Crystal record: TiSn2SSe5 (P3m1)

The starting structure is that of SnSe2 (P-3m1), with 1/3 of the Sn replaced by Ti and 1/6 of the Se replaced by S in one ordered arrangement.

We optimised the atoms and lattice with plane-wave r2SCAN+D3(BJ) in VASP, keeping the symmetry. We then ran the hybrid HSE03 (VASP) on the result. For comparison we relaxed it with PBE+D3(BJ) (GPAW).

Computing times, on virtual CPUs of a shared server
Method | k-points | One run
r2SCAN+D3(BJ) (VASP) | 8×8×2 | not given
r2SCAN+D3(BJ) (GPAW) | 8×8×2 | 6.8 min on 8 CPUs
PBE+D3(BJ) (GPAW) | 8×8×2 | 1.9 min on 2 CPUs
MS2 (GPAW) | 8×8×2 | 4.3 min on 2 CPUs
HSE03 (VASP) | 4×4×1 | not given
One run is the wall time to compute the 9-atom cell from scratch, at fixed geometry with those k-points, plus any analysis of its bands, orbitals and charges, which differs between methods.

The formation energy's elemental references include the S8 molecule.

{"space_group": "P3m1 (No. 156)", "abc_angstrom": [3.716, 3.716, 18.319], "angles": [90, 90, 120], "sites": [["S", "1c", 0.6667, 0.3333, 0.5865], ["Ti", "1a", 0, 0, 0.9991], ["Se", "1c", 0.6667, 0.3333, 0.2445], ["Se", "1b", 0.3333, 0.6667, 0.0781], ["Se", "1b", 0.3333, 0.6667, 0.4202], ["Se", "1c", 0.6667, 0.3333, 0.92], ["Se", "1b", 0.3333, 0.6667, 0.7533], ["Sn", "1a", 0, 0, 0.3324], ["Sn", "1a", 0, 0, 0.6658]]}

Property | r2SCAN+D3(BJ) | HSE03 | PBE+D3(BJ)
Band gap (eV) | 0.28 | 0.54 | 0.00
Formation energy (eV/atom) | −0.726 | n/a | −0.619
Volume per atom (Å³) | 24.34 | n/a | 23.46

At 0 K, local-orbital LDA in the program CP2K finds no imaginary vibration at the zone centre, though the machine-learned potential PET-OMat-S+D3(BJ) finds it unstable, with imaginary vibration in a supercell of 36 atoms (down to 57i cm⁻¹).